Relaxed structures: Mg2SSe

In Mg2SSe, one S atom in 8 was replaced by N, As or Br. All runs used one cell of 32 atoms, in which the atoms and the lattice relaxed.

N substituting for S in Mg2SSe (R-3m), 1 in 8, spin-polarized, relaxed in PBEsol (VASP):
{"group": "R3m", "cell": {"a": 7.401, "c": 36.916}, "sites": [["Mg", "3a", 0, 0, 0.2551], ["Mg", "3a", 0, 0, 0.4999], ["Mg", "3a", 0, 0, 0.7457], ["Mg", "3a", 0, 0, 0.9995], ["Mg", "9b", 0.0059, 0.5029, 0.5006], ["Mg", "9b", 0.0454, 0.5227, 0.2603], ["Mg", "9b", 0.1715, 0.3431, 0.0769], ["Mg", "9b", 0.1867, 0.3733, 0.3288], ["N", "3a", 0, 0, 0.6272], ["S", "3a", 0, 0, 0.3714], ["S", "9b", 0.0005, 0.5002, 0.6266], ["S", "9b", 0.0014, 0.5007, 0.3729], ["Se", "3a", 0, 0, 0.1231], ["Se", "3a", 0, 0, 0.8785], ["Se", "9b", 0.0008, 0.5004, 0.1233], ["Se", "9b", 0.1675, 0.335, 0.2105]]}

As substituting for S in Mg2SSe (R-3m), 1 in 8, spin-polarized, relaxed in PBEsol (VASP):
{"group": "R3m", "cell": {"a": 7.55, "c": 36.909}, "sites": [["As", "3a", 0, 0, 0.1262], ["Mg", "3a", 0, 0, 0], ["Mg", "3a", 0, 0, 0.2463], ["Mg", "3a", 0, 0, 0.5001], ["Mg", "3a", 0, 0, 0.7538], ["Mg", "9b", 0.0014, 0.5007, 0.2468], ["Mg", "9b", 0.0053, 0.5027, 0.5004], ["Mg", "9b", 0.167, 0.334, 0.3329], ["Mg", "9b", 0.17, 0.3399, 0.0864], ["S", "3a", 0, 0, 0.8737], ["S", "9b", 0, 0.5, 0.1267], ["S", "9b", 0.1677, 0.3354, 0.2074], ["Se", "3a", 0, 0, 0.376], ["Se", "3a", 0, 0, 0.6235], ["Se", "9b", 0.0001, 0.5, 0.6233], ["Se", "9b", 0.0019, 0.501, 0.3762]]}

Br substituting for S in Mg2SSe (R-3m), 1 in 8, relaxed in PBEsol (VASP):
{"group": "R3m", "cell": {"a": 7.592, "c": 36.954}, "sites": [["Br", "3a", 0, 0, 0.3734], ["Mg", "3a", 0, 0, 0.2532], ["Mg", "3a", 0, 0, 0.5001], ["Mg", "3a", 0, 0, 0.7467], ["Mg", "3a", 0, 0, 0.9997], ["Mg", "9b", 0.0046, 0.5023, 0.5008], ["Mg", "9b", 0.021, 0.5105, 0.7494], ["Mg", "9b", 0.1685, 0.3369, 0.5858], ["Mg", "9b", 0.1763, 0.3527, 0.3305], ["S", "3a", 0, 0, 0.6246], ["S", "9b", 0.1668, 0.3336, 0.7067], ["S", "9b", 0.1674, 0.3348, 0.9604], ["Se", "3a", 0, 0, 0.1262], ["Se", "3a", 0, 0, 0.8767], ["Se", "9b", 0.0011, 0.5005, 0.1229], ["Se", "9b", 0.1667, 0.3335, 0.21]]}
